Computed properties of Sc2Al3Ge (R-3m)

The starting structure is a calculated one from the Alexandria database (agm002367593).

How was it computed?
Our DFT code relaxed the cell in r2SCAN, with our DFT code's soft PAW datasets, plane waves to 500 eV, Gaussian smearing of 0.1 eV. A copy was also relaxed with the hybrid HSE06 (our DFT code).

Computing times, on virtual CPUs of a shared AMD EPYC server
Method | k-points | One run
r2SCAN (our DFT code) | 8×8×8 | 29 s on 1 CPU
r2SCAN+SOC (our DFT code) | 8×8×8 | 57 s on 1 CPU
OFR2 (VASP) | 8×8×8 | not given
HISS (our DFT code) | 7×7×7 | 27 s on 4 CPUs
HSE06 (our DFT code) | 7×7×7 | 26 s on 4 CPUs
One run is the wall time to compute the 6-atom cell from scratch, at fixed geometry with those k-points, plus any analysis of its bands, orbitals and charges, which differs between methods.

The plasma energy is the unscreened one, from the bands' slopes on the Fermi surface, which was sampled on a fine grid of its own, and not on the k-mesh. It is not the plasmon's energy, which is shifted by transitions between bands. Among metals that have been measured, Drude fits to optical data mostly come within 10% of such values for simple and noble metals. They are up to about 40% lower for transition metals and their compounds, and lower still for strongly correlated ones. The mean over directions is a root mean square. The resistivity is only the part that phonons cause in a perfect, ordered crystal, by the Boltzmann equation with harmonic phonons and no thermal expansion. In tests, half of 74 compounds measured 1.1 to 2 times r2SCAN's value, or 1.2 to 2.1 times PBEsol's, in part from their defects. A quarter measured more, carbides often several times as much, and a few about a third less than was computed. The mean over directions is the inverse of the mean conductivity, and is near a polycrystal's value. HSE06 tends to make a metal's bands too wide and its moments too large, so a GGA is often nearer to measurement.

Where are the atoms?
The crystal is trigonal (R-3m). Its primitive cell in fractional coordinates:
a, b, c = 5.303, 5.303, 5.303 Å; α, β, γ = 60.09°, 60.09°, 60.09°
Al 0 0 0.5
Al 0.5 0 0
Al 0 0.5 0
Sc 0.3777 0.3777 0.3777
Sc 0.6223 0.6223 0.6223
Ge 0 0 0

What does the calculation predict?
Method | Formation energy (eV/atom) | Volume per atom (Å³) | Resistivity from phonons at 300 K (mean over directions), in μΩ cm | Drude plasma energy (mean over directions), in eV
r2SCAN | −0.539 | 17.61 | 17.1 | 3.10
HSE06 | −0.536 | 17.68 | n/a | n/a

It has no band gap in r2SCAN, and the states at the Fermi level are mainly Sc d. It has none in HISS or HSE06 either.

What is known of its stability?
At 0 K, r2SCAN finds no imaginary vibration in a supercell of 48 atoms.